Relaxed structures: Sc2N

In Sc2N, every N atom was replaced by C or O. Each began in the structure of Sc2N, and the atoms and the lattice relaxed within its symmetry.

Sc2N (P63mc), relaxed in BEEF-vdW (VASP):
{"group": "P6_3mc", "cell": {"a": 3.235, "c": 10.699}, "sites": [["N", "2b", "1/3", "2/3", 0.6107], ["Sc", "2a", 0, 0, 0.4994], ["Sc", "2b", "1/3", "2/3", 0.229]]}

Sc2C (P63mc), relaxed in r2SCAN (our DFT code):
{"group": "P6_3mc", "cell": {"a": 3.326, "c": 11.182}, "sites": [["C", "2b", "1/3", "2/3", 0.6119], ["Sc", "2a", 0, 0, 0.0035], ["Sc", "2b", "1/3", "2/3", 0.2238]]}

Sc2C (P63mc), relaxed in PBEsol (our DFT code):
{"group": "P6_3mc", "cell": {"a": 3.291, "c": 11.114}, "sites": [["C", "2b", "1/3", "2/3", 0.612], ["Sc", "2a", 0, 0, 0.0036], ["Sc", "2b", "1/3", "2/3", 0.2236]]}

Sc2C (P63mc), relaxed in BEEF-vdW (VASP):
{"group": "P6_3mc", "cell": {"a": 3.329, "c": 11.174}, "sites": [["C", "2b", "1/3", "2/3", 0.6118], ["Sc", "2a", 0, 0, 0.0031], ["Sc", "2b", "1/3", "2/3", 0.2243]]}

Sc2C (P63mc), relaxed in r2SCAN+D3(BJ) (our DFT code):
{"group": "P6_3mc", "cell": {"a": 3.311, "c": 11.09}, "sites": [["C", "2b", "1/3", "2/3", 0.6118], ["Sc", "2a", 0, 0, 0.0027], ["Sc", "2b", "1/3", "2/3", 0.2247]]}

Sc2O (P63mc), relaxed in r2SCAN (our DFT code):
{"group": "P6_3mc", "cell": {"a": 3.218, "c": 10.419}, "sites": [["O", "2b", "1/3", "2/3", 0.6124], ["Sc", "2a", 0, 0, 0.4954], ["Sc", "2b", "1/3", "2/3", 0.2314]]}

Sc2O (P63mc), relaxed in BEEF-vdW (VASP):
{"group": "P6_3mc", "cell": {"a": 3.222, "c": 10.516}, "sites": [["O", "2b", "1/3", "2/3", 0.6127], ["Sc", "2a", 0, 0, 0.4925], ["Sc", "2b", "1/3", "2/3", 0.234]]}

Sc2O (P63mc), relaxed in r2SCAN+D3(BJ) (our DFT code):
{"group": "P6_3mc", "cell": {"a": 3.2, "c": 10.365}, "sites": [["O", "2b", "1/3", "2/3", 0.6124], ["Sc", "2a", 0, 0, 0.4947], ["Sc", "2b", "1/3", "2/3", 0.232]]}

Sc2O (P63mc), held on the lattice of Sc2N, relaxed in r2SCAN (our DFT code):
{"group": "P6_3mc", "cell": {"a": 3.226, "c": 10.697}, "sites": [["O", "2b", "1/3", "2/3", 0.6124], ["Sc", "2a", 0, 0, 0.4961], ["Sc", "2b", "1/3", "2/3", 0.2307]]}

Sc2O (P63mc), held on the lattice of Sc2N, relaxed in PBEsol (our DFT code):
{"group": "P6_3mc", "cell": {"a": 3.194, "c": 10.63}, "sites": [["O", "2b", "1/3", "2/3", 0.6128], ["Sc", "2a", 0, 0, 0.4967], ["Sc", "2b", "1/3", "2/3", 0.2297]]}

Sc2O (P63mc), held on the lattice of Sc2N, relaxed in BEEF-vdW (VASP):
{"group": "P6_3mc", "cell": {"a": 3.235, "c": 10.698}, "sites": [["O", "2b", "1/3", "2/3", 0.6127], ["Sc", "2a", 0, 0, 0.4932], ["Sc", "2b", "1/3", "2/3", 0.2333]]}

Sc2O (P63mc), held on the lattice of Sc2N, relaxed in r2SCAN+D3(BJ) (our DFT code):
{"group": "P6_3mc", "cell": {"a": 3.21, "c": 10.624}, "sites": [["O", "2b", "1/3", "2/3", 0.6124], ["Sc", "2a", 0, 0, 0.4954], ["Sc", "2b", "1/3", "2/3", 0.2314]]}
